Monoclinic Sn7S2Se5 from first principles

Sn7S2Se5 was built from Ge7S2Se5 (C2/m; itself made from GeSe by substitution) by replacing Ge by Sn.

GPAW relaxed the cell in PBEsol, with GPAW's PBE PAW data sets, plane waves to 550 eV, Gaussian smearing of 0.1 eV. A copy was also relaxed with the machine-learned potential PET-MAD-S 1.6.

Computing times, on virtual CPUs of a shared server
Method | k-points | One run
PBEsol (GPAW) | 8×8×4 | 9.1 min on 8 CPUs
PET-MAD-S 1.6 | n/a | under 1 s on 1 CPU
One run is the wall time to compute the 14-atom cell from scratch, at fixed geometry with those k-points, plus any analysis of its bands, orbitals and charges, which differs between methods.

The formation energy's elemental references include the S8 molecule.

The crystal is monoclinic (C2/m). Its primitive cell in extended XYZ format, in Å:
14
Lattice="0 -4.1637 0 -9.0658 2.0819 -0.002 3.815 0 -9.4347" pbc="T T T"
S -0.471 -2.082 -1.966
S -4.779 0 -7.471
Sn 1.485 -2.082 -6.763
Sn -3.289 -2.082 -1.39
Sn -4.308 -2.082 -5.494
Sn 0 0 0
Sn -0.943 0 -3.943
Sn -1.961 0 -8.046
Sn -6.736 0 -2.674
Se -1.388 -2.082 -6.003
Se -6.178 -2.082 -0.66
Se 1.908 0 -4.717
Se 0.927 0 -8.777
Se -3.862 0 -3.434

Property | Method and value
Formation energy (eV/atom) | PBEsol gives −0.443, PET-MAD-S 1.6 gives −0.416
Volume per atom (Å³) | PBEsol gives 25.44, PET-MAD-S 1.6 gives 26.65
Bulk modulus (GPa) | PET-MAD-S 1.6 gives 51

It has no band gap in PBEsol.

At 0 K, PET-MAD-S 1.6 finds it unstable, with imaginary vibration at the zone centre (down to 60i cm⁻¹).